YCo6Ge6 (P6/mmm)

This crystal was modelled from ScMn6Ge6 (P6/mmm) by replacing Mn by Co, then replacing Sc by Y.

Method
We optimised the atoms and lattice with plane-wave PBE in VASP, keeping the symmetry. For comparison we relaxed it with the machine-learned potential PET-OMat-S, r2SCAN (VASP) and LDA (Quantum ESPRESSO).

Computing times, on virtual CPUs of a shared server
Method | k-points | One run
PBE (VASP) | 7×7×4 | not given
LDA (Quantum ESPRESSO) | 7×7×4 | 96 s on 6 CPUs
r2SCAN (VASP) | 7×7×4 | not given
PET-OMat-S | n/a | under 1 s on 1 CPU
One run is the wall time to compute the 13-atom cell from scratch, at fixed geometry with those k-points, plus any analysis of its bands, orbitals and charges, which differs between methods.

The density of states is a broadened average over interpolated bands, and can be 20% or more from the value at the Fermi level itself. The properties listed below are for a state with no moment on Co.

Properties
Property | PBE | PET-OMat-S | r2SCAN | LDA
Formation energy (eV/atom) | −0.341 | −0.345 | n/a | −0.440
Volume per atom (Å³) | 13.60 | 13.59 | 13.23 | 12.68
Bulk modulus (GPa) | n/a | 157 | n/a | n/a
Density of states within 0.4 eV of E_F (states/eV per atom) | 0.74 | n/a | 0.55 | 0.64

It has no band gap in PBE, and the states at the Fermi level are mainly Co d.

Experiment
The measured lattice constant a is 5.096 Å at 295 K (Li et al., 2025), while PBE gives 5.100 Å.

Stability
At 0 K, PET-OMat-S finds it unstable, with imaginary vibration at the zone centre (down to 83i cm⁻¹).

Structure
The crystal is hexagonal (P6/mmm). Its primitive cell in extended XYZ format, in Å:
13
Lattice="4.4166 2.5499 0 -4.4166 2.5499 0 0 0 7.8492" pbc="T T T"
Y 0 0 3.925
Co 0 2.55 1.952
Co -2.208 1.275 1.952
Co 2.208 1.275 5.897
Co 0 2.55 5.897
Co -2.208 1.275 5.897
Co 2.208 1.275 1.952
Ge 0 0 6.632
Ge -1.472 2.55 3.925
Ge 1.472 2.55 3.925
Ge -1.472 2.55 0
Ge 1.472 2.55 0
Ge 0 0 1.217